Relaxed structures: NiCu2

Films of NiCu2 were cut with (0001), (10-10) or (10-11) faces. Each has the bulk's composition, and bare surfaces. Indices refer to the conventional cell of the ordered crystal (P-3m1). On the cubic axes of the simpler crystal in which Ni and Cu aren't told apart, (0001) is of the type {111}, (10-10) is of the type {211} and (10-11) is of the type {111}. The in-plane lattice was held at the bulk's, and all atoms relaxed.

The (10-10) surface of NiCu2 (P-3m1), 10.8 Å film, relaxed in r2SCAN:
15
Lattice="2.4928 0 0 0 6.1428 0 0 0 23.0461" pbc="T T F"
Cu 0 4.209 6.572
Ni 1.246 0.019 7.334
Cu 0 2.052 7.814
Cu 1.246 4.084 8.668
Ni 0 6.141 9.398
Cu 1.246 2.028 10.04
Cu 0 4.106 10.829
Ni 1.246 0 11.523
Cu 0 2.037 12.217
Cu 1.246 4.115 13.006
Ni 0 0.002 13.648
Cu 1.246 2.059 14.378
Cu 0 4.091 15.232
Ni 1.246 6.123 15.712
Cu 0 1.934 16.474

The (10-10) surface of NiCu2 (P-3m1), 10.8 Å film, relaxed in PBEsol:
15
Lattice="2.4858 0 0 0 6.122 0 0 0 23.0461" pbc="T T F"
Cu 0 4.186 6.583
Ni 1.243 0.015 7.339
Cu 0 2.041 7.826
Cu 1.243 4.068 8.675
Ni 0 6.12 9.401
Cu 1.243 2.021 10.046
Cu 0 4.092 10.83
Ni 1.243 0 11.523
Cu 0 2.03 12.216
Cu 1.243 4.101 13
Ni 0 0.002 13.645
Cu 1.243 2.054 14.371
Cu 0 4.081 15.22
Ni 1.243 6.107 15.707
Cu 0 1.936 16.463

The (10-10) surface of NiCu2 (P-3m1), 10.8 Å film, relaxed in r2SCAN+rVV10:
15
Lattice="2.4831 0 0 0 6.1187 0 0 0 23.0461" pbc="T T F"
Cu 0 4.18 6.581
Ni 1.242 0.014 7.34
Cu 0 2.04 7.827
Cu 1.242 4.066 8.677
Ni 0 6.116 9.403
Cu 1.242 2.02 10.047
Cu 0 4.089 10.831
Ni 1.242 0 11.523
Cu 0 2.03 12.215
Cu 1.242 4.099 13
Ni 0 0.003 13.643
Cu 1.242 2.052 14.369
Cu 0 4.079 15.219
Ni 1.242 6.104 15.706
Cu 0 1.938 16.465

The (10-11) surface of NiCu2 (P-3m1), 10.2 Å film, relaxed in r2SCAN:
15
Lattice="2.4928 0 0 -1.2464 6.5111 0 0 0 21.1337" pbc="T T F"
Cu 0 2.877 6.461
Cu 1.246 5.093 6.468
Ni 1.246 0.747 6.599
Cu 1.246 3.579 8.504
Cu 0 5.776 8.535
Ni 0 1.435 8.557
Ni 1.246 2.149 10.567
Cu 0 4.302 10.556
Cu 1.246 6.508 10.578
Cu 1.246 0.72 12.629
Ni 0 2.864 12.576
Cu 1.246 5.034 12.599
Ni 1.246 3.551 14.535
Cu 0 1.421 14.672
Cu 0 5.717 14.666

The (10-11) surface of NiCu2 (P-3m1), 10.2 Å film, relaxed in PBEsol:
15
Lattice="2.4858 0 0 -1.2429 6.4895 0 0 0 21.1337" pbc="T T F"
Cu 0 2.864 6.473
Cu 1.243 5.071 6.478
Ni 1.243 0.739 6.606
Cu 1.243 3.566 8.512
Cu 0 5.754 8.54
Ni 0 1.428 8.561
Ni 1.243 2.142 10.567
Cu 0 4.288 10.557
Cu 1.243 6.486 10.577
Cu 1.243 0.718 12.622
Ni 0 2.856 12.572
Cu 1.243 5.02 12.593
Ni 1.243 3.545 14.527
Cu 0 1.42 14.66
Cu 0 5.703 14.655

The (10-11) surface of NiCu2 (P-3m1), 10.2 Å film, relaxed in r2SCAN+rVV10:
15
Lattice="2.4831 0 0 -1.2415 6.4856 0 0 0 21.1337" pbc="T T F"
Cu 0 2.866 6.473
Cu 1.242 5.071 6.479
Ni 1.242 0.743 6.608
Cu 1.242 3.565 8.511
Cu 0 5.752 8.541
Ni 0 1.429 8.563
Ni 1.242 2.141 10.567
Cu 0 4.285 10.556
Cu 1.242 6.482 10.578
Cu 1.242 0.717 12.622
Ni 0 2.853 12.57
Cu 1.242 5.015 12.592
Ni 1.242 3.538 14.526
Cu 0 1.415 14.661
Cu 0 5.696 14.655
